Relaxed structures from a DFT study of Ni on Ge's site in GeSe (Pnma)

They can include metastable forms and reference structures, such as a clean host or a free molecule. Learned potentials proposed many of the starting structures, and made any amorphous part.

A periodic cell (Ge23NiSe24, charge +2, net moment 2 μB), relaxed in r2SCAN+rVV10:
48
Lattice="0 -3.7969 -9.0978 0 -11.3908 0 -10.9665 0 -4.5489" pbc="T T T"
Ge -9.881 -10.431 -12.944
Ge -9.909 -6.614 -12.935
Ni -10.167 -14.219 -12.551
Se -9.392 -12.302 -11.301
Se -9.301 -8.519 -11.342
Se -9.386 -4.749 -11.303
Ge -6.869 -12.269 -10.974
Ge -6.856 -4.6 -10.998
Ge -6.763 -8.438 -10.939
Se -7.022 -10.353 -9.254
Se -6.972 -6.508 -9.257
Se -7.041 -2.758 -9.249
Se -3.614 -12.422 -9.079
Se -3.681 -8.613 -9.051
Se -3.563 -4.816 -9.08
Ge -9.486 -10.376 -8.76
Ge -9.433 -6.56 -8.758
Ge -9.497 -2.803 -8.697
Ge -4.102 -10.542 -7.422
Ge -4.087 -6.707 -7.422
Ge -3.995 -2.941 -7.448
Se -9.313 -12.269 -7.071
Se -9.309 -8.465 -7.079
Se -9.267 -4.697 -7.039
Se -1.512 -2.874 -6.751
Se -1.664 -10.466 -6.677
Se -1.646 -6.698 -6.692
Ge -6.865 -4.698 -6.188
Ge -6.969 -12.198 -6.095
Ge -6.974 -8.601 -6.09
Ge -1.318 -12.345 -5.004
Ge -1.393 -8.578 -4.963
Ge -1.279 -4.797 -5.021
Se -7.396 -6.603 -4.577
Se -7.412 -2.787 -4.581
Se -3.814 -12.44 -4.519
Se -7.826 -10.411 -4.519
Se -3.878 -8.604 -4.488
Se -3.744 -4.792 -4.465
Ge -4.148 -10.541 -2.829
Ge -4.109 -6.713 -2.787
Ge -4.064 -2.906 -2.781
Se -1.646 -10.482 -2.339
Se -1.611 -6.694 -2.204
Se -1.555 -2.876 -2.225
Ge -1.111 -0.923 -0.657
Ge -1.169 -8.647 -0.642
Ge -1.212 -4.785 -0.551

A periodic cell (Ge23NiSe24, charge -2), relaxed in r2SCAN+rVV10 with forces of up to 0.11 eV/Å left:
48
Lattice="0 -3.7969 -9.0978 0 -11.3908 0 -10.9665 0 -4.5489" pbc="T T T"
Ge -9.849 -10.437 -13.003
Ge -9.843 -6.618 -12.969
Ni -10.617 -14.316 -12.655
Se -9.328 -8.519 -11.354
Se -9.477 -12.274 -11.325
Se -9.457 -4.764 -11.311
Ge -6.946 -4.633 -11.054
Ge -6.985 -12.282 -11.024
Ge -6.783 -8.479 -10.928
Se -7.001 -6.556 -9.261
Se -7.102 -2.786 -9.296
Se -7.031 -10.401 -9.246
Se -3.322 -12.408 -9.091
Se -3.666 -8.584 -9.045
Se -3.318 -4.781 -9.03
Ge -9.537 -10.406 -8.87
Ge -9.507 -6.566 -8.903
Ge -9.563 -2.847 -8.799
Ge -3.994 -10.577 -7.462
Ge -3.924 -2.893 -7.482
Ge -3.989 -6.635 -7.411
Se -9.363 -12.33 -7.152
Se -9.37 -8.471 -7.139
Se -9.329 -4.729 -7.092
Se -1.612 -10.42 -6.648
Se -1.62 -6.715 -6.582
Se -1.518 -2.889 -6.627
Ge -6.944 -4.702 -6.31
Ge -7.117 -12.093 -6.082
Ge -7.128 -8.684 -6.121
Ge -1.298 -12.313 -4.975
Ge -1.439 -8.579 -4.863
Se -7.401 -6.61 -4.657
Ge -1.387 -4.873 -4.746
Se -7.419 -2.795 -4.652
Se -3.911 -4.748 -4.58
Se -3.806 -12.379 -4.497
Se -8.217 -10.424 -4.539
Se -3.934 -8.635 -4.432
Ge -4.13 -6.663 -2.811
Ge -4.043 -2.896 -2.804
Ge -4.005 -10.539 -2.691
Se -1.676 -6.667 -2.355
Se -1.478 -10.455 -2.319
Se -1.577 -2.87 -2.342
Ge -1.243 -4.78 -0.746
Ge -0.701 -0.719 -0.485
Ge -0.714 -8.893 -0.403

A periodic cell (Ge23NiSe24, charge -2, net moment 2 μB), relaxed in r2SCAN+rVV10 with forces of up to 0.12 eV/Å left:
48
Lattice="0 -3.7969 -9.0978 0 -11.3908 0 -10.9665 0 -4.5489" pbc="T T T"
Ge -9.888 -10.431 -13.031
Ge -9.871 -6.607 -12.993
Ni -10.431 -14.247 -12.66
Se -9.503 -12.292 -11.366
Se -9.369 -8.53 -11.394
Se -9.448 -4.776 -11.321
Ge -6.992 -12.3 -11.052
Ge -6.94 -4.672 -11.046
Ge -6.822 -8.499 -10.943
Se -7.077 -10.42 -9.269
Se -7.099 -2.796 -9.315
Se -7.035 -6.601 -9.247
Se -3.275 -12.419 -9.083
Se -3.661 -8.582 -9.055
Se -3.271 -4.723 -9.026
Ge -9.529 -6.59 -8.865
Ge -9.562 -10.422 -8.799
Ge -9.561 -2.836 -8.79
Ge -3.973 -10.581 -7.477
Ge -3.9 -2.862 -7.456
Ge -3.955 -6.612 -7.424
Se -9.341 -12.339 -7.098
Se -9.339 -8.506 -7.085
Se -9.345 -4.728 -7.088
Se -1.617 -10.435 -6.629
Se -1.62 -6.682 -6.578
Se -1.553 -2.89 -6.525
Ge -6.952 -4.708 -6.297
Ge -7.031 -12.153 -6.121
Ge -7.034 -8.644 -6.143
Ge -1.344 -12.333 -4.92
Ge -1.44 -8.559 -4.887
Se -7.416 -6.61 -4.652
Se -3.978 -4.786 -4.582
Ge -1.449 -4.841 -4.629
Se -7.413 -2.807 -4.64
Se -3.852 -12.36 -4.479
Se -7.962 -10.425 -4.536
Se -3.942 -8.637 -4.447
Ge -4.179 -6.684 -2.816
Ge -4.109 -2.914 -2.82
Ge -4.035 -10.525 -2.683
Se -1.494 -10.438 -2.392
Se -1.714 -6.67 -2.38
Se -1.645 -2.887 -2.382
Ge -1.262 -4.78 -0.777
Ge -0.673 -8.936 -0.475
Ge -0.716 -0.555 -0.499

A periodic cell (Ge23NiSe24, charge -4), relaxed in r2SCAN+rVV10 with forces of up to 0.12 eV/Å left:
48
Lattice="0 -3.7969 -9.0978 0 -11.3908 0 -10.9665 0 -4.5489" pbc="T T T"
Ni -9.793 -14.294 -13.09
Ge -9.949 -10.441 -12.997
Ge -9.808 -6.643 -13.001
Se -9.406 -12.363 -11.438
Se -9.371 -4.714 -11.432
Se -9.355 -8.51 -11.275
Ge -6.924 -12.288 -10.986
Ge -6.835 -8.47 -10.865
Ge -6.893 -4.678 -10.949
Se -7.097 -10.423 -9.217
Se -7.103 -6.561 -9.184
Se -7.184 -2.798 -9.25
Se -3.821 -8.591 -9.064
Se -3.422 -12.431 -9.03
Se -3.507 -4.752 -8.991
Ge -9.61 -10.429 -8.872
Ge -9.61 -6.595 -8.819
Ge -9.669 -2.846 -8.756
Ge -4.091 -10.62 -7.482
Ge -4.108 -6.588 -7.417
Ge -4.151 -2.884 -7.437
Se -9.296 -12.308 -7.095
Se -9.277 -8.534 -7.134
Se -9.393 -4.709 -7.027
Se -1.697 -10.458 -6.626
Se -1.719 -6.685 -6.617
Se -1.78 -2.883 -6.512
Ge -6.866 -8.53 -6.282
Ge -6.95 -4.702 -6.309
Ge -6.845 -12.206 -6.248
Ge -1.467 -12.388 -4.904
Ge -1.487 -8.543 -4.927
Se -7.499 -10.387 -4.67
Se -7.445 -6.62 -4.673
Ge -1.591 -4.748 -4.673
Se -7.328 -2.776 -4.658
Se -4.104 -4.822 -4.567
Se -3.94 -12.295 -4.39
Se -3.959 -8.643 -4.38
Ge -4.215 -6.704 -2.755
Ge -4.231 -2.915 -2.828
Ge -3.975 -10.482 -2.526
Se -1.793 -2.909 -2.393
Se -1.421 -10.45 -2.327
Se -1.787 -6.674 -2.311
Ge -1.413 -4.768 -0.746
Ge -0.207 -0.52 -0.557
Ge -0.229 -9.05 -0.481

A periodic cell (Ge23NiSe24, charge -3, net moment 1 μB), relaxed in r2SCAN+rVV10 with forces of up to 0.19 eV/Å left:
48
Lattice="0 -3.7969 -9.0978 0 -11.3908 0 -10.9665 0 -4.5489" pbc="T T T"
Ge -9.912 -10.414 -12.999
Ge -9.842 -6.641 -13
Ni -10.563 -14.267 -12.602
Se -9.48 -12.285 -11.35
Se -9.3 -8.511 -11.316
Se -9.442 -4.762 -11.342
Ge -6.983 -12.276 -11.055
Ge -6.94 -4.639 -11.062
Ge -6.771 -8.472 -10.89
Se -7.108 -2.78 -9.319
Se -7.023 -10.419 -9.241
Se -6.996 -6.543 -9.225
Se -3.289 -12.439 -9.072
Se -3.715 -8.594 -9.068
Se -3.275 -4.733 -9.008
Ge -9.525 -10.392 -8.861
Ge -9.505 -6.573 -8.905
Ge -9.567 -2.811 -8.778
Ge -3.962 -10.594 -7.468
Ge -3.957 -6.612 -7.418
Ge -3.928 -2.879 -7.437
Se -9.333 -12.3 -7.119
Se -9.334 -8.484 -7.126
Se -9.353 -4.707 -7.078
Se -1.588 -10.45 -6.644
Se -1.614 -6.71 -6.594
Se -1.562 -2.898 -6.508
Ge -6.958 -4.705 -6.304
Ge -7.039 -8.632 -6.165
Ge -7.027 -12.12 -6.121
Ge -1.335 -12.342 -4.906
Ge -1.441 -8.574 -4.888
Se -7.425 -6.605 -4.659
Se -8.004 -10.402 -4.564
Ge -1.469 -4.856 -4.606
Se -4.009 -4.8 -4.646
Se -7.382 -2.787 -4.645
Se -3.847 -12.35 -4.492
Se -3.944 -8.668 -4.467
Ge -4.216 -6.691 -2.874
Ge -4.143 -2.931 -2.877
Ge -3.98 -10.535 -2.652
Se -1.46 -10.451 -2.352
Se -1.769 -6.694 -2.398
Se -1.697 -2.929 -2.435
Ge -1.325 -4.802 -0.802
Ge -0.654 -8.962 -0.395
Ge -0.629 -0.607 -0.433

A periodic cell (Ge23NiSe24, charge -1, net moment 1 μB), relaxed in r2SCAN+rVV10 with forces of up to 0.12 eV/Å left:
48
Lattice="0 -3.7969 -9.0978 0 -11.3908 0 -10.9665 0 -4.5489" pbc="T T T"
Ge -9.742 -10.446 -13.075
Ge -9.76 -6.621 -13.022
Ni -10.518 -14.28 -12.687
Se -9.538 -12.324 -11.416
Se -9.319 -8.553 -11.418
Se -9.438 -4.791 -11.344
Ge -7.03 -12.356 -11.051
Ge -6.945 -4.683 -11.027
Ge -6.805 -8.519 -10.909
Se -7.103 -10.465 -9.274
Se -7.115 -2.822 -9.296
Se -7.029 -6.608 -9.227
Se -3.389 -12.394 -9.064
Se -3.688 -8.563 -9.043
Se -3.478 -4.753 -9.047
Ge -9.579 -10.428 -8.78
Ge -9.518 -6.584 -8.831
Ge -9.565 -2.864 -8.764
Ge -3.999 -2.858 -7.453
Ge -4.059 -10.549 -7.441
Ge -4.054 -6.648 -7.402
Se -9.341 -12.353 -7.107
Se -9.357 -8.506 -7.086
Se -9.3 -4.743 -7.054
Se -1.647 -10.408 -6.667
Se -1.57 -2.879 -6.664
Se -1.644 -6.672 -6.643
Ge -6.898 -4.714 -6.299
Ge -7.052 -8.684 -6.165
Ge -7.038 -12.139 -6.132
Ge -1.294 -12.299 -5.005
Ge -1.417 -8.547 -4.926
Ge -1.324 -4.833 -4.904
Se -8.046 -10.441 -4.572
Se -7.299 -6.633 -4.635
Se -7.321 -2.817 -4.631
Se -3.799 -12.372 -4.484
Se -3.903 -8.546 -4.455
Se -3.798 -4.724 -4.443
Ge -4.095 -10.473 -2.769
Ge -4.076 -6.656 -2.72
Ge -4.036 -2.834 -2.739
Se -1.567 -10.444 -2.359
Se -1.598 -6.645 -2.257
Se -1.506 -2.798 -2.185
Ge -1.211 -4.793 -0.578
Ge -1.015 -0.777 -0.606
Ge -0.797 -8.79 -0.516

A periodic cell (Ge23NiSe24, charge -1, net moment 3 μB), relaxed in r2SCAN+rVV10 with forces of up to 0.13 eV/Å left:
48
Lattice="0 -3.7969 -9.0978 0 -11.3908 0 -10.9665 0 -4.5489" pbc="T T T"
Ge -9.783 -10.429 -13.055
Ge -9.769 -6.593 -13.056
Ni -10.347 -14.208 -12.755
Se -9.485 -12.329 -11.402
Se -9.357 -8.51 -11.428
Se -9.449 -4.72 -11.404
Ge -6.972 -12.317 -10.997
Ge -6.938 -4.629 -11.024
Ge -6.841 -8.48 -10.924
Se -7.11 -10.415 -9.263
Se -7.078 -6.547 -9.266
Se -7.105 -2.802 -9.254
Se -3.693 -8.591 -9.061
Se -3.386 -12.458 -9.049
Se -3.394 -4.746 -9.019
Ge -9.557 -6.577 -8.767
Ge -9.585 -10.4 -8.75
Ge -9.571 -2.822 -8.744
Ge -4.02 -10.565 -7.456
Ge -4.004 -6.66 -7.4
Ge -3.974 -2.904 -7.398
Se -9.321 -12.318 -7.079
Se -9.327 -8.483 -7.063
Se -9.303 -4.711 -7.027
Se -1.633 -10.466 -6.683
Se -1.63 -6.679 -6.61
Se -1.586 -2.91 -6.557
Ge -6.89 -4.688 -6.281
Ge -6.974 -12.152 -6.17
Ge -6.972 -8.597 -6.176
Ge -1.339 -12.345 -4.968
Ge -1.417 -8.581 -4.961
Ge -1.424 -4.849 -4.715
Se -7.855 -10.393 -4.602
Se -7.316 -6.598 -4.617
Se -7.31 -2.776 -4.622
Se -3.844 -12.379 -4.489
Se -3.924 -8.625 -4.488
Se -3.934 -4.81 -4.485
Ge -4.128 -10.519 -2.772
Ge -4.143 -6.735 -2.765
Ge -4.084 -2.899 -2.775
Se -1.555 -10.476 -2.378
Se -1.655 -6.691 -2.298
Se -1.598 -2.879 -2.309
Ge -1.241 -4.784 -0.686
Ge -0.899 -8.912 -0.559
Ge -0.9 -0.675 -0.564

A periodic cell (Ge23NiSe24, charge +1, net moment 1 μB), relaxed in r2SCAN+rVV10 with forces of up to 0.11 eV/Å left:
48
Lattice="0 -3.7969 -9.0978 0 -11.3908 0 -10.9665 0 -4.5489" pbc="T T T"
Ge -9.788 -10.421 -12.993
Ge -9.818 -6.61 -12.983
Ni -10.149 -14.202 -12.589
Se -9.313 -8.515 -11.362
Se -9.404 -12.284 -11.32
Se -9.405 -4.749 -11.328
Ge -6.88 -12.291 -10.959
Ge -6.872 -4.619 -10.98
Ge -6.778 -8.457 -10.912
Se -7.056 -10.379 -9.236
Se -7.008 -6.532 -9.238
Se -7.075 -2.775 -9.228
Se -3.624 -12.425 -9.062
Se -3.71 -8.61 -9.055
Se -3.572 -4.814 -9.077
Ge -9.522 -10.373 -8.737
Ge -9.474 -6.563 -8.741
Ge -9.529 -2.811 -8.692
Ge -4.119 -10.534 -7.413
Ge -4.103 -6.702 -7.417
Ge -3.997 -2.944 -7.428
Se -9.316 -12.282 -7.058
Se -9.315 -8.47 -7.049
Se -9.267 -4.707 -7.012
Se -1.513 -2.873 -6.752
Se -1.672 -10.459 -6.697
Se -1.659 -6.69 -6.71
Ge -6.861 -4.684 -6.226
Ge -6.978 -12.174 -6.111
Ge -6.973 -8.6 -6.11
Ge -1.306 -12.334 -5.025
Ge -1.398 -8.57 -4.985
Ge -1.268 -4.804 -5.031
Se -7.323 -6.593 -4.58
Se -7.347 -2.777 -4.586
Se -3.797 -12.438 -4.524
Se -7.824 -10.402 -4.522
Se -3.88 -8.599 -4.492
Se -3.734 -4.789 -4.452
Ge -4.14 -10.539 -2.831
Ge -4.113 -6.712 -2.785
Ge -4.052 -2.898 -2.776
Se -1.634 -10.482 -2.341
Se -1.61 -6.701 -2.184
Se -1.539 -2.88 -2.213
Ge -1.172 -8.662 -0.626
Ge -1.111 -0.922 -0.646
Ge -1.228 -4.785 -0.522

A periodic cell (Ge23NiSe24, charge +1, net moment 3 μB), relaxed in r2SCAN+rVV10:
48
Lattice="0 -3.7969 -9.0978 0 -11.3908 0 -10.9665 0 -4.5489" pbc="T T T"
Ge -9.792 -10.45 -13.031
Ge -9.792 -6.627 -13.025
Ni -10.252 -14.245 -12.612
Se -9.432 -12.317 -11.367
Se -9.315 -8.534 -11.397
Se -9.408 -4.765 -11.361
Ge -6.92 -12.311 -10.992
Ge -6.894 -4.643 -11.017
Ge -6.799 -8.482 -10.933
Ge -1.242 -8.554 -9.599
Se -7.064 -10.405 -9.266
Se -7.013 -6.552 -9.264
Se -7.073 -2.806 -9.273
Se -3.642 -12.401 -9.062
Se -3.582 -4.782 -9.069
Se -3.725 -8.586 -9.044
Ge -9.484 -6.593 -8.753
Ge -9.536 -10.418 -8.748
Ge -9.524 -2.848 -8.714
Ge -4.119 -10.514 -7.4
Ge -4.104 -6.678 -7.404
Ge -4.022 -2.912 -7.431
Se -9.322 -12.328 -7.073
Se -9.342 -8.497 -7.058
Se -9.27 -4.724 -7.029
Se -1.664 -10.456 -6.701
Se -1.65 -6.675 -6.724
Se -1.53 -2.865 -6.749
Ge -6.97 -12.194 -6.15
Ge -6.986 -8.633 -6.162
Ge -6.859 -4.717 -6.237
Ge -1.299 -12.322 -5.021
Ge -1.375 -8.558 -5.003
Ge -1.261 -4.798 -5.034
Se -7.86 -10.425 -4.581
Se -7.329 -6.629 -4.61
Se -7.334 -2.801 -4.611
Se -3.799 -12.419 -4.524
Se -3.857 -8.586 -4.495
Se -3.726 -4.777 -4.439
Ge -4.155 -10.523 -2.837
Ge -4.103 -6.706 -2.778
Ge -4.052 -2.878 -2.768
Se -1.657 -10.456 -2.327
Se -1.607 -6.678 -2.176
Se -1.546 -2.845 -2.186
Ge -1.194 -8.633 -0.61
Ge -1.137 -0.877 -0.625

A periodic cell (Ge23NiSe24, net moment 2 μB), relaxed in r2SCAN+rVV10 with forces of up to 0.11 eV/Å left:
48
Lattice="0 -3.7969 -9.0978 0 -11.3908 0 -10.9665 0 -4.5489" pbc="T T T"
Ni -9.27 -14.235 -12.917
Se -9.3 -12.355 -11.5
Se -9.287 -8.549 -11.469
Se -9.365 -4.722 -11.49
Ge -6.813 -8.51 -10.855
Ge -6.838 -12.303 -10.836
Ge -6.871 -4.73 -10.849
Ge -1.327 -12.384 -9.605
Ge -1.316 -8.568 -9.588
Ge -1.335 -4.773 -9.595
Se -7.148 -10.403 -9.153
Se -7.112 -6.622 -9.166
Se -7.174 -2.829 -9.17
Se -3.795 -12.396 -9.026
Se -3.799 -8.607 -9.049
Se -3.806 -4.805 -9.043
Ge -9.613 -10.444 -8.594
Ge -9.592 -6.653 -8.611
Ge -9.635 -2.83 -8.58
Ge -4.139 -10.504 -7.361
Ge -4.159 -6.721 -7.379
Ge -4.156 -2.917 -7.354
Se -9.284 -12.314 -6.88
Se -9.319 -8.559 -6.885
Se -9.299 -4.755 -6.924
Se -1.679 -2.875 -6.754
Se -1.67 -10.48 -6.736
Se -1.685 -6.678 -6.735
Ge -6.803 -12.333 -6.335
Ge -6.811 -8.506 -6.316
Ge -6.828 -4.708 -6.295
Ge -1.339 -12.38 -5.064
Ge -1.331 -8.572 -5.056
Ge -1.327 -4.763 -5.078
Se -7.101 -10.429 -4.697
Se -7.151 -6.628 -4.623
Se -7.186 -2.809 -4.622
Se -3.807 -12.399 -4.485
Se -3.797 -8.596 -4.478
Se -3.788 -4.815 -4.464
Ge -9.619 -6.657 -4.056
Ge -9.658 -2.851 -4.036
Ge -4.156 -10.505 -2.801
Ge -4.125 -6.723 -2.783
Ge -4.125 -2.916 -2.797
Se -1.673 -10.488 -2.196
Se -1.648 -6.676 -2.173
Se -1.645 -2.881 -2.178

A periodic cell (Ge23NiSe24), relaxed in r2SCAN+rVV10:
48
Lattice="0 -3.7969 -9.0978 0 -11.3908 0 -10.9665 0 -4.5489" pbc="T T T"
Ge -9.695 -6.696 -13.117
Ni -9.804 -14.232 -12.268
Se -9.261 -8.553 -11.466
Se -9.351 -12.144 -11.444
Se -9.387 -4.928 -11.372
Ge -6.87 -12.267 -10.885
Ge -6.864 -4.731 -10.894
Ge -6.755 -8.518 -10.825
Ge -1.343 -8.602 -9.639
Se -7.171 -2.8 -9.233
Se -7.132 -10.403 -9.144
Se -7.052 -6.64 -9.126
Se -3.768 -12.423 -9.036
Se -3.806 -8.603 -9.042
Se -3.665 -4.809 -9.031
Ge -9.534 -6.653 -8.662
Ge -9.619 -2.861 -8.666
Ge -9.622 -10.403 -8.619
Ge -4.116 -6.703 -7.368
Ge -3.825 -2.933 -7.366
Ge -4.16 -10.523 -7.347
Se -9.38 -12.345 -6.969
Se -9.276 -4.742 -6.985
Se -9.377 -8.523 -6.894
Se -1.661 -10.444 -6.773
Se -1.217 -2.876 -6.845
Se -1.645 -6.724 -6.747
Ge -6.815 -4.679 -6.379
Ge -7.051 -12.167 -6.07
Ge -7.009 -8.687 -6.065
Ge -1.144 -12.304 -5.13
Ge -1.149 -4.835 -5.107
Ge -1.375 -8.588 -5.033
Se -7.132 -6.571 -4.664
Se -3.66 -12.425 -4.594
Se -3.683 -4.772 -4.594
Se -7.223 -2.842 -4.64
Se -3.866 -8.629 -4.525
Se -7.754 -10.442 -4.316
Ge -9.608 -6.581 -4.096
Ge -4.102 -10.572 -2.857
Ge -4.207 -6.668 -2.927
Ge -4.068 -2.911 -2.911
Se -1.644 -10.471 -2.24
Se -1.742 -6.681 -2.231
Se -1.619 -2.905 -2.239
Ge -1.315 -8.553 -0.564
Ge -1.179 -0.996 -0.602

A periodic cell (Ge23NiSe24, charge -1, net moment 1 μB), relaxed in r2SCAN+rVV10:
48
Lattice="0 -3.7969 -9.0978 0 -11.3908 0 -10.9665 0 -4.5489" pbc="T T T"
Ge -9.669 -6.567 -12.94
Se -9.495 -12.265 -11.465
Se -9.251 -8.512 -11.378
Se -9.362 -4.734 -11.286
Ge -7.015 -12.323 -10.991
Ge -6.912 -4.699 -10.878
Ge -6.788 -8.491 -10.781
Ge -1.284 -8.579 -9.56
Ge -1.255 -4.781 -9.58
Se -7.132 -10.453 -9.185
Se -7.158 -2.763 -9.228
Se -7.028 -6.605 -9.066
Se -3.656 -12.426 -9.007
Se -3.785 -8.614 -9.013
Se -3.757 -4.815 -9.018
Ge -9.537 -6.488 -8.857
Ge -9.6 -10.428 -8.654
Ge -9.619 -2.798 -8.667
Ge -4.13 -10.533 -7.346
Ge -4.15 -6.718 -7.344
Ge -4.133 -2.931 -7.342
Se -9.373 -12.324 -6.962
Se -9.265 -8.524 -6.973
Se -9.301 -4.692 -7.019
Se -1.664 -10.482 -6.728
Se -1.672 -6.702 -6.695
Se -1.674 -2.904 -6.712
Ge -6.871 -4.624 -6.292
Ge -6.99 -12.157 -6.185
Ge -6.838 -8.579 -6.184
Ge -1.311 -12.387 -5.062
Ge -1.343 -8.601 -5.022
Ge -1.323 -4.783 -5.027
Ni -9.823 -9.036 -4.684
Se -7.725 -10.344 -4.553
Se -7.149 -6.544 -4.63
Se -7.236 -2.757 -4.59
Se -3.825 -12.417 -4.486
Se -3.834 -8.615 -4.467
Se -3.793 -4.822 -4.434
Ge -9.613 -6.614 -4.061
Ge -4.172 -10.531 -2.795
Ge -4.125 -6.737 -2.752
Ge -4.146 -2.913 -2.772
Se -1.674 -10.517 -2.219
Se -1.608 -6.707 -2.163
Se -1.653 -2.884 -2.148
Ge -1.207 -8.659 -0.598

A periodic cell (Ge47NiSe48, charge -2), relaxed in r2SCAN+rVV10:
96
Lattice="-10.9665 0 9.0978 10.9665 0 9.0978 0 11.3908 9.0978" pbc="T T T"
Ni -0.068 0.971 1.068
Se -1.79 0.948 2.51
Ge -1.375 2.927 4.107
Se 3.803 0.948 4.373
Ge 1.339 0.943 4.97
Ge 1.344 4.752 4.977
Ge -4.165 0.943 6.298
Se 1.602 2.844 6.688
Se 1.615 6.644 6.725
Se -1.649 4.761 6.836
Se -1.656 0.943 6.851
Ge 4.092 2.858 7.257
Ge -1.365 2.863 8.532
Ge -1.329 6.713 8.492
Se -7.156 0.95 9.018
Se 3.861 0.947 8.965
Se 3.854 4.731 8.991
Se -3.864 2.867 9.08
Se -3.844 6.686 9.099
Se 7.292 2.8 9.157
Ge 1.36 0.945 9.577
Ge 1.351 4.746 9.57
Ge 1.298 8.605 9.613
Ge 6.694 0.947 10.759
Ge -4.225 0.954 10.756
Ge 6.856 4.7 10.823
Ge -4.148 4.774 10.787
Ge -4.109 8.588 10.8
Se -9.552 2.787 11.233
Se 1.418 10.503 11.233
Se 1.614 2.839 11.273
Se 1.592 6.636 11.266
Se -1.684 0.949 11.366
Se -1.654 4.748 11.383
Se -1.648 8.521 11.441
Ge -7.069 2.805 11.702
Ge 3.896 10.475 11.704
Ge -6.879 6.631 11.84
Ge 4.086 6.646 11.842
Ge 4.114 2.856 11.86
Ge -1.382 2.835 13.072
Ge -1.383 6.6 13.136
Ge -1.373 10.356 13.194
Se -7.146 4.712 13.498
Se -7.128 8.532 13.55
Se 3.817 8.564 13.497
Se 3.865 0.951 13.55
Se 3.833 4.747 13.554
Se -3.871 2.852 13.654
Se 7.08 2.861 13.71
Se -3.883 6.62 13.675
Se 7.071 6.67 13.682
Se -3.883 10.418 13.703
Ge 1.341 8.53 14.077
Ge 1.368 0.947 14.165
Ge 1.331 4.707 14.165
Ge -4.115 0.956 15.359
Ge -4.046 4.717 15.409
Ge 6.799 4.774 15.393
Ge -4.172 8.508 15.386
Ge 6.918 8.582 15.411
Se -1.609 0.96 15.849
Se 1.616 6.644 15.826
Se 1.6 10.438 15.787
Se 1.677 2.829 15.853
Se -1.655 8.521 15.948
Se 9.394 8.586 15.928
Se -1.574 4.707 15.951
Ge 4.096 6.613 16.414
Ge -6.869 6.674 16.419
Ge 4.092 10.425 16.358
Ge 4.197 2.778 16.487
Ge -6.769 10.511 16.49
Ge -1.346 6.584 17.616
Ge -1.37 10.423 17.638
Ge -1.094 2.559 17.783
Ge 9.893 10.761 17.781
Se 3.822 4.729 18.137
Se -7.144 8.558 18.139
Se 3.851 8.55 18.091
Se -3.853 6.608 18.223
Se -3.867 10.421 18.192
Se 7.307 10.497 18.249
Ge 1.3 4.688 18.715
Ge 1.346 8.54 18.674
Ge -4.147 8.522 19.909
Se 1.594 6.655 20.37
Se 1.616 10.447 20.373
Se -1.653 8.543 20.499
Se -1.65 4.767 20.557
Ge 4.116 10.434 20.96
Ge -1.389 10.46 22.183
Ge -1.396 6.692 22.26
Se -3.879 10.453 22.753
Ge 1.336 8.583 23.259
Se 1.674 10.457 24.951

A periodic cell (Ge47NiSe48, charge -4), relaxed in r2SCAN+rVV10:
96
Lattice="-10.9665 0 9.0978 10.9665 0 9.0978 0 11.3908 9.0978" pbc="T T T"
Ge -1.387 2.786 3.925
Se 3.85 0.943 4.499
Ge 1.366 0.943 5.082
Ge 1.358 4.719 5.059
Ge -4.141 0.941 6.313
Se 1.673 2.849 6.772
Se 1.621 6.649 6.771
Se -1.642 0.943 6.919
Se -1.653 4.679 6.872
Ge 4.234 2.865 7.407
Ge -1.358 6.7 8.462
Ge -1.392 2.843 8.604
Se 7.069 2.816 9.025
Se -7.304 0.945 9.081
Se 3.804 0.949 9.068
Se 3.84 4.785 9.058
Se -3.864 6.661 9.115
Se -3.883 2.84 9.198
Ge 1.307 0.953 9.594
Ge 1.332 4.766 9.611
Ni -9.651 0.949 9.705
Ge 1.316 8.593 9.714
Ge 6.612 0.948 10.633
Ge 6.8 4.625 10.721
Ge -4.169 8.66 10.719
Ge -4.149 0.948 10.928
Ge -4.121 4.8 10.866
Se 9.151 0.949 11.34
Se 1.627 2.85 11.287
Se -9.406 2.796 11.36
Se 1.612 6.619 11.356
Se -1.676 8.594 11.36
Se 1.555 10.489 11.355
Se -1.644 0.939 11.483
Se -1.641 4.779 11.459
Ge -6.945 2.839 11.874
Ge 4.148 2.843 11.884
Ge 4.125 6.637 11.909
Ge -6.847 6.651 11.896
Ge 4.015 10.433 11.878
Ge -1.38 10.498 13.013
Ge -1.422 6.715 13.148
Ge -1.381 2.874 13.196
Se 3.832 0.945 13.569
Se 3.817 4.734 13.592
Se -7.115 4.753 13.601
Se 7.035 6.567 13.647
Se -3.926 6.72 13.636
Se 3.849 8.529 13.613
Se -7.15 8.55 13.584
Se 7.072 2.816 13.708
Se -3.892 10.466 13.698
Se -3.845 2.842 13.779
Ge 1.303 0.948 14.121
Ge 1.291 4.788 14.154
Ge 1.354 8.563 14.173
Ge 6.812 4.713 15.389
Ge -4.017 4.805 15.417
Ge 6.954 8.484 15.425
Ge -4.157 8.572 15.379
Ge -3.834 0.949 15.614
Se -1.329 0.951 15.835
Se 1.702 2.86 15.803
Se -1.587 4.831 15.826
Se 9.383 8.457 15.838
Se 1.627 6.64 15.883
Se 1.672 10.436 15.884
Se -1.655 8.6 15.965
Ge 4.133 6.584 16.47
Ge -6.848 6.699 16.456
Ge 4.234 10.425 16.504
Ge 4.217 2.756 16.55
Ge -6.749 10.526 16.552
Ge -1.355 6.585 17.552
Ge -0.151 2.36 17.727
Ge -1.394 10.432 17.701
Ge 10.818 10.932 17.724
Se 7.068 10.473 18.122
Se 3.855 4.692 18.181
Se -3.858 6.622 18.215
Se 3.841 8.505 18.159
Se -7.116 8.583 18.175
Se -3.881 10.441 18.3
Ge 1.334 8.522 18.71
Ge 1.318 4.689 18.813
Ge -4.124 8.478 19.964
Se 1.624 10.445 20.381
Se -1.675 4.691 20.467
Se 1.605 6.665 20.454
Se -1.644 8.503 20.561
Ge 4.146 10.442 20.975
Ge -1.428 6.568 22.255
Ge -1.379 10.406 22.297
Se -3.845 10.447 22.88
Ge 1.288 8.5 23.241
Se 1.703 10.425 24.896
